Relaxed structures: Ga3PAs2

In Ga3PAs2, every Ga atom was replaced by Al or In. Each began in the structure of Ga3PAs2, and the atoms and the lattice relaxed within its symmetry.

Ga3PAs2 (Imm2), relaxed in PBEsol (VASP):
{"group": "Imm2", "cell": {"a": 3.95, "b": 11.845, "c": 5.582}, "sites": [["As", "4d", 0, 0.166, 0.7505], ["Ga", "2a", 0, 0, 0.0116], ["Ga", "4d", 0, 0.338, 0.9942], ["P", "2b", 0, 0.5, 0.749]]}

Ga3PAs2 (Imm2), relaxed in r2SCAN+D3(BJ) (VASP):
{"group": "Imm2", "cell": {"a": 3.938, "b": 11.812, "c": 5.565}, "sites": [["As", "4d", 0, 0.1661, 0.7506], ["Ga", "2a", 0, 0, 0.011], ["Ga", "4d", 0, 0.3381, 0.9945], ["P", "2b", 0, 0.5, 0.749]]}

Ga3PAs2 (Imm2), relaxed in LDA (CP2K):
{"group": "Imm2", "cell": {"a": 3.923, "b": 11.768, "c": 5.545}, "sites": [["As", "4d", 0, 0.166, 0.2495], ["Ga", "2a", 0, 0, 0.9886], ["Ga", "4d", 0, 0.338, 0.0057], ["P", "2b", 0, 0.5, 0.2509]]}

In3PAs2 (Imm2), relaxed in r2SCAN+D3(BJ) (VASP):
{"group": "Imm2", "cell": {"a": 4.251, "b": 12.754, "c": 6.01}, "sites": [["As", "4d", 0, 0.1661, 0.7508], ["In", "2a", 0, 0, 0.0098], ["In", "4d", 0, 0.3373, 0.9951], ["P", "2b", 0, 0.5, 0.7486]]}

In3PAs2 (Imm2), relaxed in LDA (CP2K):
{"group": "Imm2", "cell": {"a": 4.226, "b": 12.683, "c": 5.976}, "sites": [["As", "4d", 0, 0.1661, 0.2492], ["In", "2a", 0, 0, 0.9901], ["In", "4d", 0, 0.3374, 0.0051], ["P", "2b", 0, 0.5, 0.2514]]}

Al3PAs2 (Imm2), held on the lattice of Ga3PAs2, relaxed in PBEsol (VASP):
{"group": "Imm2", "cell": {"a": 3.95, "b": 11.845, "c": 5.582}, "sites": [["Al", "2a", 0, 0, 0.9889], ["Al", "4d", 0, 0.3377, 0.0055], ["As", "4d", 0, 0.1659, 0.2493], ["P", "2b", 0, 0.5, 0.2514]]}

Al3PAs2 (Imm2), held on the lattice of Ga3PAs2, relaxed in LDA (CP2K):
{"group": "Imm2", "cell": {"a": 3.923, "b": 11.768, "c": 5.545}, "sites": [["Al", "2a", 0, 0, 0.9895], ["Al", "4d", 0, 0.3375, 0.0053], ["As", "4d", 0, 0.166, 0.2494], ["P", "2b", 0, 0.5, 0.2511]]}
